Relaxed structures: Cd3HgZn2Te6

One point defect at a time was put into Cd3HgZn2Te6: Cd vacancy (site 3 of 3); Hg-on-Te antisite (site 4 of 6); Cu interstitial. The perfect cell has 36 atoms. Its lattice was held, and the atoms relaxed.

Cd3HgZn2Te6 (P3m1), relaxed in PBEsol:
{"group": "P3m1", "cell": {"a": 4.487, "c": 22.079}, "sites": [["Cd", "1a", 0, 0, 0.0074], ["Cd", "1b", "1/3", "2/3", 0.6611], ["Cd", "1c", "2/3", "1/3", 0.3344], ["Hg", "1c", "2/3", "1/3", 0.8346], ["Te", "1a", 0, 0, 0.1344], ["Te", "1a", 0, 0, 0.615], ["Te", "1b", "1/3", "2/3", 0.2881], ["Te", "1b", "1/3", "2/3", 0.7876], ["Te", "1c", "2/3", "1/3", 0.4613], ["Te", "1c", "2/3", "1/3", 0.9611], ["Zn", "1a", 0, 0, 0.496], ["Zn", "1b", "1/3", "2/3", 0.1691]]}

A neutral Cd vacancy (site 3 of 3) in Cd3HgZn2Te6 (P3m1), 36-atom cell, relaxed in PBEsol:
{"group": "P31m", "cell": {"a": 7.772, "c": 22.079}, "sites": [["Cd", "2b", "1/3", "2/3", 0.3476], ["Cd", "3c", 0, 0.3335, 0.9946], ["Cd", "3c", 0, 0.6658, 0.6618], ["Hg", "3c", 0, 0.6821, 0.1713], ["Te", "1a", 0, 0, 0.2282], ["Te", "1a", 0, 0, 0.7098], ["Te", "2b", "1/3", "2/3", 0.2152], ["Te", "2b", "1/3", "2/3", 0.7104], ["Te", "3c", 0, 0.2975, 0.3782], ["Te", "3c", 0, 0.3333, 0.8664], ["Te", "3c", 0, 0.6652, 0.5347], ["Te", "3c", 0, 0.6674, 0.0427], ["Zn", "1a", 0, 0, 0.8297], ["Zn", "2b", "1/3", "2/3", 0.83], ["Zn", "3c", 0, 0.333, 0.496]]}

A neutral Hg-on-Te antisite (site 4 of 6) in Cd3HgZn2Te6 (P3m1), 36-atom cell, spin-polarized, relaxed in PBEsol:
{"group": "P31m", "cell": {"a": 7.772, "c": 22.079}, "sites": [["Cd", "1a", 0, 0, 0.9922], ["Cd", "2b", "1/3", "2/3", 0.9922], ["Cd", "3c", 0, 0.3342, 0.6655], ["Cd", "3c", 0, 0.6736, 0.3388], ["Hg", "1a", 0, 0, 0.393], ["Hg", "3c", 0, 0.3316, 0.1651], ["Te", "1a", 0, 0, 0.8648], ["Te", "2b", "1/3", "2/3", 0.3835], ["Te", "2b", "1/3", "2/3", 0.8648], ["Te", "3c", 0, 0.3335, 0.0383], ["Te", "3c", 0, 0.3361, 0.5378], ["Te", "3c", 0, 0.6672, 0.2127], ["Te", "3c", 0, 0.6674, 0.7111], ["Zn", "1a", 0, 0, 0.5143], ["Zn", "2b", "1/3", "2/3", 0.5025], ["Zn", "3c", 0, 0.6667, 0.8307]]}

A neutral Cu interstitial in Cd3HgZn2Te6 (P3m1), 36-atom cell, relaxed in PBEsol:
37
Lattice="6.7308 3.886 0 0 -7.7721 0 0 0 -22.0794" pbc="T T T"
Cd 0.004 -7.707 -21.822
Cd 2.236 -3.877 -21.847
Cd 4.503 0.01 -21.847
Te 0.004 -7.706 -19.057
Te 2.26 -3.828 -19.067
Te 4.48 0.058 -19.067
Zn 0.005 -5.112 -18.34
Zn 4.496 -5.127 -18.334
Zn 2.244 -1.241 -18.334
Te 4.494 -5.152 -15.706
Te 0.005 -5.145 -15.711
Te 2.246 -1.266 -15.706
Cd 2.247 -6.446 -14.694
Cd 0.005 -2.562 -14.682
Cd 4.493 -2.56 -14.694
Te 0.005 -2.593 -11.882
Te 4.492 -2.589 -11.893
Te 2.248 1.297 -11.893
Zn 2.251 -3.888 -11.181
Zn 0.004 0.001 -11.188
Zn 4.489 -0.002 -11.181
Te 2.257 -3.911 -8.522
Te 0.004 -0.034 -8.53
Te 4.482 -0.025 -8.522
Cd 0.005 -5.217 -7.578
Cd 2.244 -1.326 -7.53
Cd 4.495 2.56 -7.529
Te 0.005 -5.074 -4.702
Te 2.198 -1.311 -4.719
Te 4.54 2.575 -4.718
Hg 4.446 -2.591 -3.816
Hg 2.293 1.295 -3.815
Hg 0.004 -2.534 -3.516
Cu 0.003 -6.238 -2.303
Te 2.242 -6.422 -0.902
Te 4.496 -2.535 -0.902
Te 0.004 -2.532 -0.763
